Monoclinic Ag2CaO2 from first principles

Ag2CaO2 was built from Cu2PbO2 (C2/c) by replacing Cu by Ag, then replacing Pb by Ca.

The geometry is from PBE (VASP, 520 eV cutoff) under symmetry constraints. Single-point runs followed with the hybrid HSE06@PBE (GPAW). Values from the machine-learned potential MACE-MPA-0 follow a separate relaxation.

Computing times, on virtual CPUs of a shared server
Method | k-points | One run
PBE (VASP) | 6×6×7 | not given
HSE06@PBE (GPAW) | 3×3×4 | 6.7 min on 8 CPUs
MACE-MPA-0 | n/a | under 1 s on 1 CPU
One run is the wall time to compute the 10-atom cell from scratch, at fixed geometry with those k-points, plus any analysis of its bands, orbitals and charges, which differs between methods.

The crystal is monoclinic (C2/c). Its primitive cell in JSON:
{"lattice_angstrom": [[0.2706, -6.3986, -0.0102], [-6.4031, 0.1236, -0.0102], [3.0762, 3.1476, -4.5933]], "species": ["O", "O", "O", "O", "Ag", "Ag", "Ag", "Ag", "Ca", "Ca"], "fractional": [[0.783, 0.6106, 0.7324], [0.3894, 0.217, 0.7676], [0.217, 0.3894, 0.2676], [0.6106, 0.783, 0.2324], [0.0, 0.0, 0.5], [0.0, 0.0, 0.0], [0.0, 0.5, 0.0], [0.5, 0.0, 0.5], [0.4362, 0.5638, 0.75], [0.5638, 0.4362, 0.25]]}

Ca has 4 O at 2.26 to 2.28 Å.

At 0 K, local-orbital revPBE in the program SIESTA finds no imaginary vibration at the zone centre, though MACE-MPA-0 finds a vibration that is very soft or unstable.

Property | Method and value
Band gap (eV) | PBE gives 1.34, HSE06@PBE gives 2.38
Formation energy (eV/atom) | PBE gives −1.206, MACE-MPA-0 gives −1.284
Volume per atom (Å³) | PBE gives 18.85, MACE-MPA-0 gives 18.89
Bulk modulus (GPa) | MACE-MPA-0 gives 37
Harmonic-mean electron mass (m_e) | PBE gives 0.949
Shear modulus (GPa) | MACE-MPA-0 gives 11

In PBE the gap is nearly direct; the valence edge is mainly Ag d and O p.